Relaxed structures: TaRh

In TaRh, one Ta atom in 16 was replaced by Zr, Nb or W. All runs used one cell of 32 atoms, in which the atoms and the lattice relaxed.

Zr substituting for Ta in TaRh (P21/m), 1 in 16, relaxed in r2SCAN:
32
Lattice="5.1352 4.5867 4.8211 -5.1352 4.5867 -4.8211 -6.2438 4.5867 4.9541" pbc="T T T"
Zr -5.047 5.733 -3.369
Ta -2.927 3.456 -1.462
Rh -1.401 5.733 -0.865
Rh -4.25 5.733 -0.81
Rh -4.291 3.443 0.936
Rh -1.458 3.453 0.924
Rh -4.291 8.024 0.936
Rh -1.458 8.014 0.924
Rh -9.936 8.005 1.007
Rh -7.117 8.016 0.965
Ta -2.766 5.733 1.525
Ta 0.088 5.733 1.487
Ta -2.858 10.32 1.515
Ta -5.602 5.733 1.558
Ta -8.335 10.32 1.577
Ta -5.594 10.32 1.593
Ta -3.504 3.437 3.427
Ta 2.209 3.424 3.359
Ta -0.652 3.451 3.413
Ta -3.504 8.03 3.427
Ta -0.652 8.015 3.413
Ta -6.338 8.018 3.47
Rh 3.706 5.733 3.934
Rh -4.781 5.733 4.026
Rh -1.957 5.733 4.011
Rh 0.875 5.733 3.966
Rh -1.972 10.32 3.996
Rh -4.8 10.32 4.063
Rh -4.801 8.048 5.828
Rh -1.982 8.038 5.786
Ta -3.301 10.32 6.413
Ta -1.202 8.035 8.291

Zr substituting for Ta in TaRh (P21/m), 1 in 16, relaxed in PBEsol:
32
Lattice="5.1474 4.5634 4.8489 -5.1474 4.5634 -4.8489 -6.1444 4.5634 4.8609" pbc="T T T"
Zr -5.066 5.704 -3.391
Ta -2.903 3.439 -1.5
Rh -1.373 5.704 -0.872
Rh -4.198 5.704 -0.85
Rh -4.277 3.424 0.882
Rh -1.463 3.436 0.895
Rh -9.882 7.959 0.889
Rh -7.083 7.979 0.884
Rh -4.277 7.984 0.882
Rh -1.463 7.973 0.895
Ta -5.569 5.704 1.505
Ta -2.751 5.704 1.504
Ta 0.078 5.704 1.498
Ta -8.295 10.268 1.5
Ta -5.56 10.268 1.531
Ta -2.827 10.268 1.494
Ta 2.244 3.406 3.349
Ta -3.409 3.417 3.355
Ta -0.588 3.434 3.372
Ta -6.227 7.978 3.373
Ta -3.409 7.992 3.355
Ta -0.588 7.974 3.372
Rh -4.673 5.704 3.957
Rh -1.872 5.704 3.975
Rh 0.941 5.704 3.961
Rh 3.75 5.704 3.953
Rh -4.697 10.268 3.987
Rh -1.887 10.268 3.968
Rh -4.734 8.013 5.738
Rh -1.935 7.993 5.733
Ta -3.238 10.268 6.358
Ta -1.079 7.994 8.222

Nb substituting for Ta in TaRh (P21/m), 1 in 16, relaxed in r2SCAN:
32
Lattice="5.1281 4.5864 4.8297 -5.1281 4.5864 -4.8297 -6.1925 4.5864 4.9171" pbc="T T T"
Nb -5.03 5.733 -3.302
Ta -2.942 3.437 -1.471
Rh -1.394 5.733 -0.891
Rh -4.214 5.733 -0.826
Rh -4.267 3.429 0.927
Rh -1.445 3.453 0.884
Rh -7.099 8.034 0.95
Rh -4.267 8.037 0.927
Rh -1.445 8.013 0.884
Rh -9.93 8.018 0.956
Ta -5.567 5.733 1.535
Ta -2.725 5.733 1.521
Ta 0.099 5.733 1.494
Ta -5.565 10.319 1.523
Ta -2.685 10.319 1.512
Ta -8.441 10.319 1.565
Ta -3.441 3.436 3.396
Ta -0.633 3.442 3.371
Ta 2.186 3.442 3.359
Ta -6.283 8.027 3.425
Ta -3.441 8.03 3.396
Ta -0.633 8.024 3.371
Rh 3.735 5.733 3.943
Rh -4.752 5.733 4.008
Rh -1.924 5.733 4.009
Rh 0.905 5.733 3.983
Rh -4.757 10.319 4.005
Rh -1.919 10.319 4.009
Rh -4.802 8.034 5.786
Rh -1.971 8.019 5.78
Ta -3.275 10.319 6.393
Ta -1.155 8.025 8.255

Nb substituting for Ta in TaRh (P21/m), 1 in 16, relaxed in PBEsol:
32
Lattice="5.1405 4.5583 4.8567 -5.1405 4.5583 -4.8567 -6.1034 4.5583 4.8342" pbc="T T T"
Nb -5.055 5.698 -3.328
Ta -2.907 3.418 -1.508
Rh -4.17 5.698 -0.865
Rh -1.367 5.698 -0.891
Rh -4.255 3.412 0.875
Rh -1.45 3.428 0.865
Rh -9.88 7.972 0.853
Rh -7.067 7.982 0.868
Rh -4.255 7.984 0.875
Rh -1.45 7.967 0.865
Ta -5.537 5.698 1.488
Ta -2.72 5.698 1.5
Ta 0.086 5.698 1.5
Ta -8.379 10.256 1.486
Ta -5.535 10.256 1.482
Ta -2.692 10.256 1.493
Ta -3.367 3.417 3.336
Ta -0.568 3.417 3.338
Ta 2.234 3.419 3.349
Ta -6.187 7.977 3.335
Ta -3.367 7.979 3.336
Ta -0.568 7.978 3.338
Rh -4.659 10.256 3.95
Rh -4.658 5.698 3.951
Rh -1.846 5.698 3.971
Rh 0.962 5.698 3.974
Rh 3.773 5.698 3.969
Rh -1.845 10.256 3.973
Rh -4.739 7.982 5.71
Rh -1.927 7.972 5.725
Ta -3.212 10.256 6.345
Ta -1.047 7.977 8.192

W substituting for Ta in TaRh (P21/m), 1 in 16, relaxed in r2SCAN:
32
Lattice="5.142 4.5794 4.8487 -5.142 4.5794 -4.8487 -6.1585 4.5794 4.8827" pbc="T T T"
W -5.053 5.724 -3.267
Ta -2.936 3.423 -1.484
Rh -1.39 5.724 -0.903
Rh -4.198 5.724 -0.842
Rh -4.26 3.417 0.909
Rh -1.439 3.44 0.862
Rh -9.945 8.034 0.915
Rh -7.098 8.032 0.913
Rh -4.26 8.032 0.909
Rh -1.439 8.008 0.862
Ta -5.546 5.724 1.511
Ta -2.708 5.724 1.516
Ta 0.106 5.724 1.496
Ta -8.479 10.304 1.521
Ta -5.548 10.304 1.481
Ta -2.626 10.304 1.502
Ta -0.602 3.418 3.337
Ta -0.602 8.03 3.337
Ta -3.416 3.437 3.376
Ta 2.206 3.446 3.365
Ta -6.257 8.022 3.374
Ta -3.416 8.012 3.376
Rh -4.732 5.724 4.002
Rh -1.889 5.724 3.995
Rh 0.936 5.724 3.986
Rh 3.771 5.724 3.968
Rh -4.722 10.304 3.979
Rh -1.878 10.304 4.002
Rh -4.803 7.994 5.764
Rh -1.956 7.996 5.762
Ta -3.241 10.304 6.375
Ta -1.115 8.006 8.223

W substituting for Ta in TaRh (P21/m), 1 in 16, relaxed in PBEsol:
32
Lattice="5.1549 4.5494 4.8767 -5.1549 4.5494 -4.8767 -6.0712 4.5494 4.802" pbc="T T T"
W -5.092 5.687 -3.304
Ta -2.893 3.4 -1.518
Rh -4.151 5.687 -0.884
Rh -1.359 5.687 -0.902
Rh -1.446 3.416 0.846
Rh -9.893 7.983 0.814
Rh -7.067 7.976 0.833
Rh -1.446 7.958 0.846
Rh -4.25 3.4 0.858
Rh -4.25 7.973 0.858
Ta -8.421 10.236 1.449
Ta -5.525 10.236 1.441
Ta -5.518 5.687 1.466
Ta -2.708 5.687 1.494
Ta 0.089 5.687 1.502
Ta -2.648 10.236 1.485
Ta -3.342 3.418 3.321
Ta -0.532 3.384 3.307
Ta -6.159 7.968 3.285
Ta -3.342 7.956 3.321
Ta -0.532 7.989 3.307
Ta 2.262 3.424 3.359
Rh -4.638 5.687 3.946
Rh -4.624 10.236 3.926
Rh -1.814 5.687 3.954
Rh 0.988 5.687 3.975
Rh 3.808 5.687 3.996
Rh -1.801 10.236 3.965
Rh -4.738 7.94 5.691
Rh -1.912 7.947 5.71
Ta -3.18 10.236 6.324
Ta -1.004 7.955 8.161
